Crystal record: TiMoCo10 (R-3)

This crystal was modelled from TaMoCo10 (R-3; itself made from MoAl5 by substitution) by replacing Ta by Ti.

Method
Structure relaxed by PBEsol in the program VASP. Relaxed separately: the machine-learned potential SevenNet-l3i5.

Computing times, on virtual CPUs of a shared Intel Xeon server
Method | k-points | One run
PBEsol (VASP) | 8×8×8 | 4.2 min on 12 CPUs
r2SCAN (VASP) | 8×8×8 | 8.8 min on 16 CPUs
SevenNet-l3i5 | n/a | under 1 s on 1 CPU
One run is the wall time to compute the 12-atom cell from scratch, at fixed geometry with those k-points, plus any analysis of its bands, orbitals and charges, which differs between methods.

The density of states is a broadened average over interpolated bands, and can be 20% or more from the value at the Fermi level itself. The spins were started parallel, and another order may lie lower.

Structure
data_TiMoCo10
_symmetry_space_group_name_H-M 'R-3'
_symmetry_Int_Tables_number 148
_cell_length_a 4.326
_cell_length_b 4.326
_cell_length_c 24.241
_cell_angle_alpha 90
_cell_angle_beta 90
_cell_angle_gamma 120
loop_
_atom_site_label
_atom_site_fract_x
_atom_site_fract_y
_atom_site_fract_z
Co1 0 0 0.3361
Co2 0.3438 0.0095 0.0832
Co3 0 0 0.1635
Mo1 0 0 0.5
Ti1 0 0 0

Stability
At 0 K, SevenNet-l3i5 finds no imaginary vibration in a supercell of 48 atoms.

Properties
Formation energy (eV/atom): PBEsol gives −0.036, SevenNet-l3i5 gives −0.081
Spin moment per atom (μB): PBEsol gives 0.84
Volume per atom (Å³): PBEsol gives 10.91, SevenNet-l3i5 gives 11.40
Bulk modulus (GPa): SevenNet-l3i5 gives 195
Density of states within 0.4 eV of E_F (states/eV per atom): PBEsol gives 1.26

It has no band gap in PBEsol, and the states at the Fermi level are mainly Co d.